Relaxed structures: ZrAlFe4

In ZrAlFe4, the spins of the Fe atoms were started parallel, alternating in sign from one plane of Fe to the next, or absent. Indices refer to the conventional cell of the ordered crystal (Pmma). On the cubic axes of the simpler crystal in which Al and Zr aren't told apart, (110) is of the type {100}. The atoms, the lattice and the sizes of the moments relaxed in each state.

ZrAlFe4 (Pmma), spins ferromagnetic, relaxed in PBEsol (VASP):
{"group": "Pmma", "cell": {"a": 4.821, "b": 4.733, "c": 6.759}, "sites": [["Al", "2f", 0.25, 0.5, 0.8859], ["Fe", "2a", 0, 0, 0], ["Fe", "2d", 0, 0.5, 0.5], ["Fe", "4k", 0.25, 0.2583, 0.2437], ["Zr", "2e", 0.25, 0, 0.635]]}

ZrAlFe4 (started in Pmma), spins alternating (110) planes, relaxed in PBEsol (VASP):
{"group": "P2/c", "cell": {"a": 4.699, "b": 6.702, "c": 4.761, "beta": 90.91}, "sites": [["Al", "2f", 0.5, 0.383, 0.75], ["Fe", "2c", 0, 0.5, 0], ["Fe", "2d", 0.5, 0, 0], ["Fe", "4g", 0.2645, 0.2615, 0.2531], ["Zr", "2e", 0, 0.1338, 0.75]]}

ZrAlFe4 (Pmma), no spin, relaxed in PBEsol (VASP):
{"group": "Pmma", "cell": {"a": 4.73, "b": 4.677, "c": 6.702}, "sites": [["Al", "2f", 0.25, 0.5, 0.8826], ["Fe", "2a", 0, 0, 0], ["Fe", "2d", 0, 0.5, 0.5], ["Fe", "4k", 0.25, 0.2663, 0.2375], ["Zr", "2e", 0.25, 0, 0.6334]]}
